Crystal record: SnGe6SeS4Te2 (Imm2)

SnGe6SeS4Te2 was modelled from SnGe6Se5Te2 (Imm2; itself made from GeSe by substitution) by replacing 80% of the Se by S in an ordered pattern.

The geometry is from r2SCAN (VASP, 500 eV cutoff) under symmetry constraints. Single-point runs followed with the hybrid HSE06 (VASP). Values from PBEsol (VASP) follow a separate relaxation.

Computing times, on virtual CPUs of a shared Intel Xeon server
Method | k-points | One run
r2SCAN (VASP) | 6×6×6 | 4.2 min on 16 CPUs
PBEsol (VASP) | 6×6×6 | 3.1 min on 6 CPUs
HSE06 (VASP) | 4×4×4 | 64 min on 16 CPUs
One run is the wall time to compute the 14-atom cell from scratch, at fixed geometry with those k-points, plus any analysis of its bands, orbitals and charges, which differs between methods.

A machine-learned potential finds that this structure, once disturbed, distorts and gains at least 25 meV per atom. Spin-orbit coupling is left out of the properties listed below, though the crystal holds Te. The formation energy's elemental references include the S8 molecule.

Property | Method and value
Band gap (eV) | r2SCAN gives 0.00, HSE06 gives 0.18, PBEsol gives 0.00
Formation energy (eV/atom) | r2SCAN gives −0.115, PBEsol gives −0.188
Volume per atom (Å³) | r2SCAN gives 24.27, PBEsol gives 22.76

It has no band gap in r2SCAN. GAM in the program VASP has no result, as it relaxes the crystal to another structure.

At 0 K, the machine-learned potential PET-OMat-S finds it unstable, with imaginary vibration at the zone centre (down to 126i cm⁻¹).

The crystal is orthorhombic (Imm2). Its primitive cell in POSCAR format:
SnGe6SeS4Te2
1.0
-3.8764 0 0
0 5.7279 0
1.9382 -2.8639 -15.3035
Ge S Se Sn Te
6 4 1 1 2
Direct
0.9969 0.9969 0.9939
0.4386 0.4386 0.8773
0.8698 0.8698 0.7395
0.2895 0.2895 0.579
0.7279 0.7279 0.4558
0.58 0.58 0.16
0.279 0.779 0.5581
0.1316 0.6316 0.2632
0.9895 0.4895 0.979
0.4211 0.9211 0.8422
0.7136 0.2136 0.4272
0.1497 0.1497 0.2993
0.8529 0.3529 0.7057
0.5599 0.0599 0.1198